Relaxed structures: HfNiGe2

Biaxial strain was applied to HfNiGe2 in the (001) plane. Positive strain is tensile. Indices refer to the conventional cell of the ordered crystal (Pmc21). The atoms and the rest of the lattice relaxed, so that the only stress is the imposed one.

HfNiGe2 (Pmc21), +0.5% biaxial strain in the (001) plane, relaxed in PBE (GPAW):
{"group": "Pmc2_1", "cell": {"a": 3.144, "b": 6.773, "c": 6.254}, "sites": [["Ge", "2a", 0, 0.2585, 0.1819], ["Ge", "2b", 0.5, 0.1554, 0.8126], ["Hf", "2b", 0.5, 0.4371, 0.5], ["Ni", "2a", 0, 0.0658, 0.5056]]}

HfNiGe2 (Pmc21), +1% biaxial strain in the (001) plane, relaxed in PBE (GPAW):
{"group": "Pmc2_1", "cell": {"a": 3.159, "b": 6.807, "c": 6.222}, "sites": [["Ge", "2a", 0, 0.2589, 0.1816], ["Ge", "2b", 0.5, 0.1549, 0.8127], ["Hf", "2b", 0.5, 0.4373, 0.5004], ["Ni", "2a", 0, 0.0651, 0.5054]]}

HfNiGe2 (Pmc21), +1.5% biaxial strain in the (001) plane, relaxed in PBE (GPAW):
{"group": "Pmc2_1", "cell": {"a": 3.175, "b": 6.841, "c": 6.19}, "sites": [["Ge", "2a", 0, 0.2593, 0.1814], ["Ge", "2b", 0.5, 0.1544, 0.8127], ["Hf", "2b", 0.5, 0.4377, 0.5007], ["Ni", "2a", 0, 0.0644, 0.5051]]}

HfNiGe2 (Pmc21), +1.5% biaxial strain in the (001) plane, other dimensions held, relaxed in PBE (GPAW):
{"group": "Pmc2_1", "cell": {"a": 3.175, "b": 6.841, "c": 6.286}, "sites": [["Ge", "2a", 0, 0.2592, 0.1827], ["Ge", "2b", 0.5, 0.1547, 0.8118], ["Hf", "2b", 0.5, 0.4371, 0.5007], ["Ni", "2a", 0, 0.0643, 0.5048]]}
